Computed properties of Mn3NiTe4 (P2/m)

The starting structure is that of MnTe (P6_3/mmc), with 1/4 of the Mn replaced by Ni in one ordered arrangement.

How was it computed?
PBE: plane-wave DFT, gave the structure
SevenNet-0: machine-learned potential, relaxed for itself

Computing times, on virtual CPUs of a shared Intel Xeon (Granite Rapids) server
Method | k-points | One run
PBE | 7×10×6 | 62 s on 16 CPUs
SevenNet-0 | n/a | under 1 s on 1 CPU
One run is the wall time to compute the 8-atom cell from scratch, at fixed geometry with those k-points, plus any analysis of its bands, orbitals and charges, which differs between methods.

The density of states is a broadened average over interpolated bands, and can be 20% or more from the value at the Fermi level itself. The formation energy's elemental references include antiferromagnetic fcc Mn. Bulk Mn3NiTe4 was computed with parallel spins. At its relaxed geometry under PBE, the lower of two antiparallel starts ends within 15 meV per magnetic atom, so the true order is left open.

Where are the atoms?
The crystal is monoclinic (P2/m). Its primitive cell in fractional coordinates:
a, b, c = 5.753, 4.106, 7.26 Å; α, β, γ = 90°, 89.93°, 90°
Mn 0.5 0 0
Mn 0 0.5 0.5
Mn 0.5 0.5 0.5
Ni 0 0 0
Te 0.7686 0.5 0.8383
Te 0.2314 0.5 0.1617
Te 0.7537 0 0.3272
Te 0.2463 0 0.6728

What is known of its stability?
At 0 K, SevenNet-0 finds it unstable, with imaginary vibration at the zone centre (down to 41i cm⁻¹).

What does the calculation predict?
Property | PBE | SevenNet-0
Formation energy (eV/atom) | −0.098 | −0.131
Bulk modulus (GPa) | n/a | 52
Density of states within 0.4 eV of E_F (states/eV per atom) | 0.69 | n/a